Relaxed structures: MgCdZn2O4

The Zn and Cd atoms of MgCdZn2O4 were arranged in different patterns on the sites that they share. All patterns used one cell of 16 atoms with 6 of these sites, and the atoms and the lattice relaxed.

MgCdZn2O4 (P3m1), P3m1 order with 20% unlike pairs, relaxed in PBEsol (VASP):
{"group": "P3m1", "cell": {"a": 3.309, "c": 10.859}, "sites": [["Cd", "1c", "2/3", "1/3", 0.2432], ["Mg", "1a", 0, 0, 0.9874], ["O", "1a", 0, 0, 0.3336], ["O", "1a", 0, 0, 0.8058], ["O", "1c", "2/3", "1/3", 0.0399], ["O", "1c", "2/3", "1/3", 0.5678], ["Zn", "1a", 0, 0, 0.5132], ["Zn", "1c", "2/3", "1/3", 0.7491]]}

MgCdZn2O4 (P3m1), P3m1 order with 10% unlike pairs, relaxed in PBEsol (VASP):
{"group": "P3m1", "cell": {"a": 3.317, "c": 21.633}, "sites": [["Cd", "1a", 0, 0, 0.8825], ["Cd", "1b", "1/3", "2/3", 0.7366], ["Mg", "1b", "1/3", "2/3", 0.0182], ["Mg", "1b", "1/3", "2/3", 0.4907], ["O", "1a", 0, 0, 0.0439], ["O", "1a", 0, 0, 0.2803], ["O", "1a", 0, 0, 0.5163], ["O", "1a", 0, 0, 0.7817], ["O", "1b", "1/3", "2/3", 0.162], ["O", "1b", "1/3", "2/3", 0.3995], ["O", "1b", "1/3", "2/3", 0.6343], ["O", "1b", "1/3", "2/3", 0.9275], ["Zn", "1a", 0, 0, 0.1347], ["Zn", "1a", 0, 0, 0.3714], ["Zn", "1a", 0, 0, 0.6072], ["Zn", "1b", "1/3", "2/3", 0.2532]]}
